Crystal record: Cu3AgZn2Si2S8 (C2)

This crystal was modelled from Cu2ZnSiTe4 (I-42m) by replacing 25% of the Cu by Ag in an ordered pattern, then replacing Te by S.

HSE06: hybrid DFT (VASP), gave the structure
r2SCAN: meta-GGA DFT (VASP), relaxed for itself
PET-OMAD-S: machine-learned potential, relaxed for itself

Computing times, on virtual CPUs of a shared AMD EPYC server
Method | k-points | One run
HSE06 (VASP) | 3×3×3 | 24 min on 16 CPUs
r2SCAN (VASP) | 4×4×4 | 3.6 min on 16 CPUs
MS-PBEl (VASP) | 4×4×4 | 6.7 min on 6 CPUs
M08-SO (VASP) | 3×3×2 | 7.8 min on 16 CPUs
PET-OMAD-S | n/a | under 1 s on 1 CPU
One run is the wall time to compute the 16-atom cell from scratch, at fixed geometry with those k-points, plus any analysis of its bands, orbitals and charges, which differs between methods. Semilocal runs correct the energies, forces and stresses of HSE06 (VASP) for a coarse k-mesh, and a single run's time leaves them out.

The formation energy's elemental references include the S8 molecule. The HSE06 k-mesh is coarse, which can put its gap about 0.05 eV off.

Band gap (eV): HSE06 gives 2.46, r2SCAN gives 1.58
Formation energy (eV/atom): HSE06 gives −0.646, r2SCAN gives −0.649, PET-OMAD-S gives −0.560
Volume per atom (Å³): HSE06 gives 18.98, r2SCAN gives 18.57, PET-OMAD-S gives 18.17
Bulk modulus (GPa): PET-OMAD-S gives 84

In HSE06 the gap is direct; the valence edge is mainly Cu d and S p; the conduction edge is mainly S s and Zn s. M08-SO typically makes a semiconductor's gap 1.7 eV too wide. The hybrid M08-SO in the program VASP disagrees on the band gap, giving 4.79 eV.

At 0 K, PET-OMAD-S finds no imaginary vibration in a supercell of 64 atoms.

{"space_group": "C2 (No. 5)", "abc_angstrom": [7.466, 10.883, 7.474], "angles": [90, 90.01, 90], "sites": [["Si", "4c", 0.2523, 0.75, 0.2457], ["Ag", "2b", 0, 0.0001, 0.5], ["Cu", "2a", 0, 0.5004, 0], ["Cu", "2a", 0, 0.9948, 0], ["Cu", "2b", 0, 0.505, 0.5], ["Zn", "4c", 0.2519, 0.2502, 0.2466], ["S", "4c", 0.2348, 0.3614, 0.5198], ["S", "4c", 0.2493, 0.8719, 0.019], ["S", "4c", 0.0174, 0.1352, 0.7676], ["S", "4c", 0.0209, 0.6312, 0.2486]]}